Relaxed structures: CaCO3

In CaCO3, a fraction x of the C atoms was replaced by Si. Every composition used one cell of 10 atoms with 2 of these sites, and the atoms and the lattice relaxed.

CaCO3 (R-3c), relaxed in PBE (VASP):
{"group": "R-3c", "cell": {"a": 5.054, "c": 17.236}, "sites": [["C", "6a", 0, 0, 0.25], ["Ca", "6b", 0, 0, 0], ["O", "18e", 0, 0.2571, 0.75]]}

Ca2SiCO6 (R32), relaxed in PBE+D3 (Quantum ESPRESSO):
{"group": "R32", "cell": {"a": 5.233, "c": 16.808}, "sites": [["C", "3b", 0, 0, 0.5], ["Ca", "6c", 0, 0, 0.2486], ["O", "9d", 0, 0.6988, 0], ["O", "9e", 0, 0.2487, 0.5], ["Si", "3a", 0, 0, 0]]}

Ca2SiCO6 (R32), relaxed in PBEsol+D3 (SIESTA):
{"group": "R32", "cell": {"a": 5.184, "c": 16.425}, "sites": [["C", "3b", 0, 0, 0.5], ["Ca", "6c", 0, 0, 0.2483], ["O", "9d", 0, 0.6955, 0], ["O", "9e", 0, 0.2522, 0.5], ["Si", "3a", 0, 0, 0]]}

CaSiO3 (R-3c), relaxed in PBE (VASP):
{"group": "R-3c", "cell": {"a": 5.452, "c": 16.619}, "sites": [["Ca", "6b", 0, 0, 0], ["O", "18e", 0, 0.2916, 0.75], ["Si", "6a", 0, 0, 0.25]]}

CaSiO3 (R-3c), relaxed in PBE+D3 (Quantum ESPRESSO):
{"group": "R-3c", "cell": {"a": 5.417, "c": 16.482}, "sites": [["Ca", "6b", 0, 0, 0], ["O", "18e", 0, 0.2928, 0.75], ["Si", "6a", 0, 0, 0.25]]}

CaSiO3 (R-3c), relaxed in PBEsol+D3 (SIESTA):
{"group": "R-3c", "cell": {"a": 5.367, "c": 16.042}, "sites": [["Ca", "6b", 0, 0, 0], ["O", "18e", 0, 0.2961, 0.75], ["Si", "6a", 0, 0, 0.25]]}
